Relaxed structures: Sc3In2Ga2N7

The amount of Si in Sc3In2Ga2N7 was varied, by putting it in place of one N atom (site 3 of 7) in cells of 42 and 14 atoms. In each cell the atoms and the lattice relaxed.

Sc3In2Ga2N7 (R3m), relaxed in r2SCAN+D3(BJ):
{"group": "R3m", "cell": {"a": 3.169, "c": 53.305}, "sites": [["Ga", "3a", 0, 0, 0.0013], ["Ga", "3a", 0, 0, 0.4261], ["In", "3a", 0, 0, 0.1407], ["In", "3a", 0, 0, 0.5728], ["N", "3a", 0, 0, 0.0708], ["N", "3a", 0, 0, 0.2136], ["N", "3a", 0, 0, 0.3566], ["N", "3a", 0, 0, 0.4998], ["N", "3a", 0, 0, 0.6459], ["N", "3a", 0, 0, 0.7812], ["N", "3a", 0, 0, 0.9319], ["Sc", "3a", 0, 0, 0.2889], ["Sc", "3a", 0, 0, 0.7137], ["Sc", "3a", 0, 0, 0.8568]]}

Sc3In2Ga2N7 (R3m), relaxed in r2SCANh:
{"group": "R3m", "cell": {"a": 3.171, "c": 53.396}, "sites": [["Ga", "3a", 0, 0, 0.5739], ["Ga", "3a", 0, 0, 0.9987], ["In", "3a", 0, 0, 0.4272], ["In", "3a", 0, 0, 0.8593], ["N", "3a", 0, 0, 0.0682], ["N", "3a", 0, 0, 0.2187], ["N", "3a", 0, 0, 0.3541], ["N", "3a", 0, 0, 0.5003], ["N", "3a", 0, 0, 0.6434], ["N", "3a", 0, 0, 0.7864], ["N", "3a", 0, 0, 0.9292], ["Sc", "3a", 0, 0, 0.1433], ["Sc", "3a", 0, 0, 0.2863], ["Sc", "3a", 0, 0, 0.7112]]}

Si substituting for N (site 3 of 7) in Sc3In2Ga2N7 (R3m), 4.76% Si, spin-polarized, relaxed in r2SCAN:
42
Lattice="-4.8448 -2.8471 0.0509 -4.8015 2.7721 0.1018 1.8839 -1.0877 -18.1524" pbc="T T T"
N -3.09 -1.981 -16.885
N 0.127 -1.953 -16.936
N -1.449 0.837 -16.878
Sc -3.061 -0.123 -15.667
Sc 0.172 -0.099 -15.711
Sc -6.269 -0.135 -15.616
N -1.44 -1.052 -14.393
N -4.653 -1.074 -14.342
N -3.024 1.746 -14.347
In -3.034 -2.012 -13.056
In -1.405 0.811 -13.061
In -4.619 0.787 -13.005
N 0.211 -0.122 -11.669
N -6.231 -0.174 -11.568
N -3.009 -0.136 -11.619
Sc -1.392 -1.081 -10.454
Sc -4.605 -1.101 -10.403
Sc -2.97 1.715 -10.4
N -2.985 -2.006 -9.141
N -4.6 0.741 -9.09
N -1.338 0.773 -9.124
In 0.267 -0.154 -7.871
In -2.962 -0.207 -7.765
In -6.146 -0.178 -7.714
N -4.533 -1.103 -6.172
N -1.355 -1.142 -6.222
Si -2.943 1.699 -5.894
Ga -0.982 0.567 -5.21
Ga -2.939 -1.624 -4.899
Ga -4.908 0.51 -4.849
N -3.387 -0.115 -3.62
N -6.439 0.144 -3.57
N -0.133 0.077 -3.595
Sc -3.274 1.89 -2.564
Sc -1.675 -0.88 -2.378
Sc -4.92 -0.957 -2.327
N -3.302 -1.894 -1.119
N -4.855 0.96 -1.069
N -1.707 0.986 -1.121
Ga -0.032 0.019 -0.041
Ga -3.285 0.067 0.019
Ga -6.546 -0.036 0.07

Si substituting for N (site 3 of 7) in Sc3In2Ga2N7 (R3m), 4.76% Si, spin-polarized, relaxed in PBEsol:
42
Lattice="-4.8291 -2.8231 0.0439 -4.7988 2.7706 0.0878 1.8452 -1.0653 -18.0337" pbc="T T T"
N -3.088 -1.959 -16.786
N -1.464 0.845 -16.774
N -4.676 0.831 -16.742
Sc -3.068 -0.107 -15.572
Sc 0.156 -0.09 -15.615
Sc -6.27 -0.113 -15.528
N -4.656 -1.051 -14.278
N -1.448 -1.036 -14.322
N -3.037 1.753 -14.281
In -3.04 -1.987 -12.977
In -1.42 0.82 -12.982
In -4.629 0.804 -12.933
N -3.017 -0.121 -11.551
N 0.196 -0.113 -11.594
N -6.233 -0.15 -11.507
Sc -1.404 -1.063 -10.39
Sc -4.611 -1.076 -10.346
Sc -2.986 1.724 -10.341
N -2.993 -1.983 -9.103
N -4.608 0.76 -9.059
N -1.358 0.784 -9.09
In 0.24 -0.139 -7.817
In -6.158 -0.152 -7.679
In -2.977 -0.185 -7.723
N -4.556 -1.06 -6.152
N -1.39 -1.118 -6.196
Si -2.979 1.72 -5.829
Ga -1.013 0.585 -5.169
Ga -2.969 -1.593 -4.866
Ga -4.933 0.545 -4.822
N -3.381 -0.084 -3.597
N -6.447 0.147 -3.553
N -0.137 0.079 -3.567
Sc -3.286 1.897 -2.544
Sc -1.685 -0.863 -2.359
Sc -4.924 -0.933 -2.315
N -3.303 -1.868 -1.124
N -4.863 0.971 -1.08
N -1.718 0.992 -1.125
Ga -0.043 0.025 -0.028
Ga -3.292 0.07 0.016
Ga -6.535 -0.007 0.06

Si substituting for N (site 3 of 7) in Sc3In2Ga2N7 (R3m), 4.76% Si, spin-polarized, relaxed in r2SCAN+D3(BJ):
42
Lattice="-4.8247 -2.8261 0.0435 -4.7896 2.7653 0.0869 1.8386 -1.0615 -18.0638" pbc="T T T"
N -3.093 -1.957 -16.822
N -4.676 0.831 -16.779
N -1.466 0.846 -16.81
Sc -6.267 -0.115 -15.556
Sc -3.069 -0.106 -15.6
Sc 0.15 -0.087 -15.641
N -4.657 -1.051 -14.29
N -1.454 -1.033 -14.334
N -3.038 1.754 -14.294
In -3.044 -1.985 -12.998
In -4.628 0.803 -12.954
In -1.424 0.822 -13.002
N -3.021 -0.119 -11.574
N 0.188 -0.109 -11.617
N -6.232 -0.151 -11.531
Sc -4.613 -1.075 -10.359
Sc -1.411 -1.059 -10.403
Sc -2.988 1.725 -10.353
N -2.998 -1.979 -9.102
N -4.61 0.76 -9.058
N -1.363 0.787 -9.085
In 0.234 -0.135 -7.823
In -6.153 -0.152 -7.685
In -2.98 -0.187 -7.728
N -4.552 -1.071 -6.165
N -1.383 -1.114 -6.208
Si -2.969 1.714 -5.867
Ga -1.02 0.589 -5.18
Ga -2.961 -1.614 -4.877
Ga -4.907 0.545 -4.834
N -3.376 -0.103 -3.613
N -6.423 0.149 -3.57
N -0.133 0.077 -3.594
Sc -3.27 1.888 -2.553
Sc -1.676 -0.87 -2.371
Sc -4.909 -0.94 -2.328
N -3.294 -1.876 -1.123
N -4.847 0.965 -1.079
N -1.708 0.986 -1.124
Ga -0.037 0.021 -0.035
Ga -3.28 0.066 0.012
Ga -6.522 -0.018 0.055

Si substituting for N (site 3 of 7) in Sc3In2Ga2N7 (R3m), 4.76% Si, spin-polarized, relaxed in r2SCANh:
42
Lattice="-4.8297 -2.8371 0.0524 -4.7876 2.7641 0.1048 1.8874 -1.0897 -18.1304" pbc="T T T"
N -3.071 -1.979 -16.863
N 0.136 -1.952 -16.915
N -1.438 0.83 -16.856
Sc 0.181 -0.104 -15.691
Sc -6.24 -0.139 -15.59
Sc -3.042 -0.128 -15.642
N -1.426 -1.054 -14.369
N -4.63 -1.075 -14.317
N -3.006 1.736 -14.321
In -3.014 -2.012 -13.038
In -4.595 0.779 -12.986
In -1.39 0.802 -13.043
N 0.222 -0.128 -11.657
N -6.202 -0.179 -11.553
N -2.988 -0.141 -11.606
Sc -4.578 -1.104 -10.388
Sc -1.376 -1.084 -10.441
Sc -2.949 1.703 -10.386
N -2.962 -2.005 -9.126
N -4.574 0.73 -9.074
N -1.321 0.762 -9.108
In 0.281 -0.162 -7.867
In -2.939 -0.211 -7.755
In -6.117 -0.186 -7.703
N -4.521 -1.089 -6.169
N -1.36 -1.141 -6.221
Si -2.939 1.697 -5.884
Ga -0.973 0.562 -5.212
Ga -2.935 -1.61 -4.887
Ga -4.903 0.51 -4.835
N -3.385 -0.109 -3.617
N -6.428 0.149 -3.565
N -0.139 0.08 -3.592
Sc -3.27 1.888 -2.554
Sc -1.676 -0.872 -2.376
Sc -4.913 -0.95 -2.323
N -3.297 -1.883 -1.114
N -4.848 0.96 -1.061
N -1.708 0.986 -1.118
Ga -0.032 0.018 -0.038
Ga -3.28 0.067 0.02
Ga -6.528 -0.03 0.073

Si substituting for N (site 3 of 7) in Sc3In2Ga2N7 (R3m), 4.76% Si, spin-polarized, relaxed in HSE06:
42
Lattice="-4.829 -2.8382 0.0545 -4.7856 2.763 0.109 1.8984 -1.0961 -18.1423" pbc="T T T"
N -3.063 -1.985 -16.864
N 0.144 -1.956 -16.919
N -1.43 0.825 -16.858
Sc 0.189 -0.109 -15.697
Sc -6.23 -0.145 -15.591
Sc -3.033 -0.133 -15.646
N -1.417 -1.059 -14.377
N -4.621 -1.081 -14.322
N -2.997 1.73 -14.327
In -3.006 -2.018 -13.045
In -4.585 0.773 -12.991
In -1.381 0.797 -13.05
N 0.23 -0.133 -11.663
N -6.193 -0.185 -11.555
N -2.98 -0.146 -11.61
Sc -1.368 -1.09 -10.45
Sc -4.569 -1.109 -10.396
Sc -2.939 1.697 -10.393
N -2.952 -2.009 -9.137
N -4.565 0.723 -9.083
N -1.311 0.757 -9.118
In 0.291 -0.168 -7.882
In -2.93 -0.217 -7.764
In -6.106 -0.193 -7.709
N -4.517 -1.089 -6.171
N -1.358 -1.145 -6.226
Si -2.937 1.695 -5.884
Ga -0.959 0.554 -5.218
Ga -2.932 -1.6 -4.885
Ga -4.909 0.501 -4.831
N -3.383 -0.104 -3.613
N -6.431 0.144 -3.558
N -0.135 0.078 -3.588
Sc -3.267 1.886 -2.551
Sc -1.672 -0.874 -2.375
Sc -4.909 -0.953 -2.32
N -3.294 -1.883 -1.113
N -4.845 0.956 -1.058
N -1.704 0.984 -1.118
Ga -0.031 0.018 -0.035
Ga -3.278 0.065 0.024
Ga -6.524 -0.032 0.079

Si substituting for N (site 3 of 7) in Sc3In2Ga2N7 (R3m), 14.3% Si, spin-polarized, relaxed in r2SCAN:
14
Lattice="-3.2107 0 0 1.6054 -2.7805 0 1.6054 0.9268 19.1619" pbc="T T T"
Ga 0 0 0.145
N -1.605 -0.927 1.294
Sc 0 -1.854 2.582
N 0 0 3.815
In -1.605 -0.927 5.212
N 0 -1.854 6.566
Sc 0 0 7.842
N -1.605 -0.927 9.074
In 0 -1.854 10.499
Si 0 0 12.567
Ga 1.605 -0.927 14.412
N 0 -1.854 15.571
Sc 0 0 16.868
N 1.605 -0.927 18.105

Si substituting for N (site 3 of 7) in Sc3In2Ga2N7 (R3m), 14.3% Si, spin-polarized, relaxed in PBEsol:
14
Lattice="-3.1978 0 0 1.5989 -2.7694 0 1.5989 0.9231 19.1083" pbc="T T T"
Ga 0 0 0.153
N -1.599 -0.923 1.296
Sc 0 -1.846 2.574
N 0 0 3.792
In -1.599 -0.923 5.191
N 0 -1.846 6.547
Sc 0 0 7.807
N -1.599 -0.923 9.025
In 0 -1.846 10.451
Si 0 0 12.534
Ga 1.599 -0.923 14.397
N 0 -1.846 15.542
Sc 0 0 16.838
N 1.599 -0.923 18.055

Si substituting for N (site 3 of 7) in Sc3In2Ga2N7 (R3m), 14.3% Si, spin-polarized, relaxed in r2SCAN+D3(BJ):
14
Lattice="-3.198 0 0 1.599 -2.7696 0 1.599 0.9232 19.077" pbc="T T T"
Ga 0 0 0.141
N -1.599 -0.923 1.286
Sc 0 -1.846 2.569
N 0 0 3.8
In -1.599 -0.923 5.19
N 0 -1.846 6.539
Sc 0 0 7.811
N -1.599 -0.923 9.04
In 0 -1.846 10.459
Si 0 0 12.513
Ga 1.599 -0.923 14.343
N 0 -1.846 15.497
Sc 0 0 16.789
N 1.599 -0.923 18.023
